Relaxed structures: Ir4Cu3O12

One point defect at a time was put into Ir4Cu3O12: Cu vacancy; Cu-on-Ir antisite; Ir interstitial. The perfect cell has 38 atoms. Its lattice was held, and the atoms relaxed.

Ir4Cu3O12 (Im-3), relaxed in r2SCAN+rVV10:
{"group": "Im-3", "cell": {"a": 7.342}, "sites": [["Cu", "6b", 0, 0, 0.5], ["Ir", "8c", 0.25, 0.25, 0.25], ["O", "24g", 0, 0.1757, 0.3162]]}

A neutral Cu vacancy in Ir4Cu3O12 (Im-3), 38-atom cell, relaxed in r2SCAN:
{"group": "Pmmm", "cell": {"a": 7.36, "b": 7.36, "c": 7.36}, "sites": [["Cu", "1c", 0, 0, 0.5], ["Cu", "1d", 0.5, 0, 0.5], ["Cu", "1e", 0, 0.5, 0], ["Cu", "1f", 0.5, 0.5, 0], ["Cu", "1g", 0, 0.5, 0.5], ["Ir", "8A", 0.2511, 0.2436, 0.2485], ["O", "4u", 0, 0.1787, 0.3205], ["O", "4v", 0.5, 0.3225, 0.1864], ["O", "4w", 0.3045, 0, 0.1721], ["O", "4x", 0.187, 0.5, 0.3203], ["O", "4y", 0.1773, 0.3161, 0], ["O", "4z", 0.3253, 0.1812, 0.5]]}

A neutral Cu vacancy in Ir4Cu3O12 (Im-3), 38-atom cell, relaxed in PBEsol:
{"group": "Pmmm", "cell": {"a": 7.345, "b": 7.345, "c": 7.345}, "sites": [["Cu", "1c", 0, 0, 0.5], ["Cu", "1d", 0.5, 0, 0.5], ["Cu", "1e", 0, 0.5, 0], ["Cu", "1f", 0.5, 0.5, 0], ["Cu", "1g", 0, 0.5, 0.5], ["Ir", "8A", 0.2511, 0.2442, 0.2485], ["O", "4u", 0, 0.1798, 0.3186], ["O", "4v", 0.5, 0.3217, 0.1875], ["O", "4w", 0.3053, 0, 0.1728], ["O", "4x", 0.1882, 0.5, 0.3197], ["O", "4y", 0.1779, 0.3141, 0], ["O", "4z", 0.3242, 0.1832, 0.5]]}

A neutral Cu vacancy in Ir4Cu3O12 (Im-3), 38-atom cell, relaxed in r2SCAN+rVV10:
{"group": "Pmmm", "cell": {"a": 7.342, "b": 7.342, "c": 7.342}, "sites": [["Cu", "1c", 0, 0, 0.5], ["Cu", "1d", 0.5, 0, 0.5], ["Cu", "1e", 0, 0.5, 0], ["Cu", "1f", 0.5, 0.5, 0], ["Cu", "1g", 0, 0.5, 0.5], ["Ir", "8A", 0.2512, 0.2436, 0.2484], ["O", "4u", 0, 0.1784, 0.3202], ["O", "4v", 0.5, 0.3227, 0.1862], ["O", "4w", 0.3058, 0, 0.1713], ["O", "4x", 0.187, 0.5, 0.3206], ["O", "4y", 0.177, 0.316, 0], ["O", "4z", 0.3254, 0.1814, 0.5]]}

A neutral Cu-on-Ir antisite in Ir4Cu3O12 (Im-3), 38-atom cell, relaxed in r2SCAN:
{"group": "R-3", "cell": {"a": 10.409, "c": 12.748}, "sites": [["Cu", "3a", 0, 0, 0], ["Cu", "18f", 0.0034, 0.5004, 0.7485], ["Ir", "3b", 0, 0, 0.5], ["Ir", "9d", 0, 0.5, 0.5], ["Ir", "9e", 0, 0.5, 0], ["O", "18f", 0.0119, 0.8438, 0.4174], ["O", "18f", 0.0184, 0.8394, 0.9232], ["O", "18f", 0.0451, 0.7815, 0.7043], ["O", "18f", 0.0467, 0.7879, 0.2024]]}

A neutral Cu-on-Ir antisite in Ir4Cu3O12 (Im-3), 38-atom cell, relaxed in PBEsol:
{"group": "R-3", "cell": {"a": 10.388, "c": 12.723}, "sites": [["Cu", "3a", 0, 0, 0], ["Cu", "18f", 0.0036, 0.5007, 0.7484], ["Ir", "3b", 0, 0, 0.5], ["Ir", "9d", 0, 0.5, 0.5], ["Ir", "9e", 0, 0.5, 0], ["O", "18f", 0.0129, 0.8444, 0.4177], ["O", "18f", 0.0201, 0.8398, 0.9239], ["O", "18f", 0.0442, 0.782, 0.7051], ["O", "18f", 0.046, 0.7894, 0.2031]]}

A neutral Cu-on-Ir antisite in Ir4Cu3O12 (Im-3), 38-atom cell, relaxed in r2SCAN+rVV10:
{"group": "R-3", "cell": {"a": 10.383, "c": 12.716}, "sites": [["Cu", "3a", 0, 0, 0], ["Cu", "18f", 0.0035, 0.5005, 0.7485], ["Ir", "3b", 0, 0, 0.5], ["Ir", "9d", 0, 0.5, 0.5], ["Ir", "9e", 0, 0.5, 0], ["O", "18f", 0.012, 0.8433, 0.418], ["O", "18f", 0.0186, 0.8395, 0.9237], ["O", "18f", 0.0452, 0.7824, 0.7042], ["O", "18f", 0.0466, 0.7887, 0.2024]]}

A neutral Ir interstitial in Ir4Cu3O12 (Im-3), 38-atom cell, relaxed in r2SCAN:
{"group": "R3", "cell": {"a": 10.409, "c": 12.748}, "sites": [["Cu", "9b", 0.0006, 0.502, 0.5028], ["Cu", "9b", 0.001, 0.5009, 0.9979], ["Ir", "3a", 0, 0, 0.2518], ["Ir", "3a", 0, 0, 0.7286], ["Ir", "3a", 0, 0, 0.926], ["Ir", "9b", 0.0012, 0.5, 0.7527], ["Ir", "9b", 0.0067, 0.5012, 0.2494], ["O", "9b", 0.0168, 0.8372, 0.6745], ["O", "9b", 0.0184, 0.8365, 0.1824], ["O", "9b", 0.0374, 0.814, 0.961], ["O", "9b", 0.0467, 0.782, 0.4529], ["O", "9b", 0.1058, 0.3916, 0.7163], ["O", "9b", 0.1409, 0.4269, 0.2125], ["O", "9b", 0.1652, 0.0146, 0.8359], ["O", "9b", 0.1728, 0.486, 0.9904]]}

A neutral Ir interstitial in Ir4Cu3O12 (Im-3), 38-atom cell, relaxed in PBEsol:
{"group": "R3", "cell": {"a": 10.388, "c": 12.723}, "sites": [["Cu", "9b", 0.0009, 0.5011, 0.9976], ["Cu", "9b", 0.165, 0.8309, 0.8359], ["Ir", "3a", 0, 0, 0.2518], ["Ir", "3a", 0, 0, 0.7307], ["Ir", "3a", 0, 0, 0.9264], ["Ir", "9b", 0.0013, 0.5, 0.7523], ["Ir", "9b", 0.0074, 0.5007, 0.2493], ["O", "9b", 0.0178, 0.8392, 0.6742], ["O", "9b", 0.0202, 0.8386, 0.1822], ["O", "9b", 0.0349, 0.8158, 0.9625], ["O", "9b", 0.0462, 0.7785, 0.4537], ["O", "9b", 0.1026, 0.3893, 0.7153], ["O", "9b", 0.1437, 0.4302, 0.2111], ["O", "9b", 0.166, 0.0144, 0.837], ["O", "9b", 0.1743, 0.4863, 0.9903]]}

A neutral Ir interstitial in Ir4Cu3O12 (Im-3), 38-atom cell, relaxed in r2SCAN+rVV10:
{"group": "R3", "cell": {"a": 10.383, "c": 12.716}, "sites": [["Cu", "9b", 0.0008, 0.5022, 0.5029], ["Cu", "9b", 0.001, 0.5009, 0.9978], ["Ir", "3a", 0, 0, 0.2515], ["Ir", "3a", 0, 0, 0.7285], ["Ir", "3a", 0, 0, 0.9261], ["Ir", "9b", 0.0009, 0.4999, 0.7527], ["Ir", "9b", 0.0068, 0.5014, 0.2494], ["O", "9b", 0.0171, 0.8365, 0.6755], ["O", "9b", 0.0186, 0.8359, 0.1828], ["O", "9b", 0.0375, 0.8145, 0.9611], ["O", "9b", 0.0467, 0.7833, 0.4528], ["O", "9b", 0.1072, 0.3928, 0.7164], ["O", "9b", 0.1426, 0.4286, 0.2126], ["O", "9b", 0.1656, 0.0148, 0.8354], ["O", "9b", 0.1721, 0.4852, 0.9895]]}
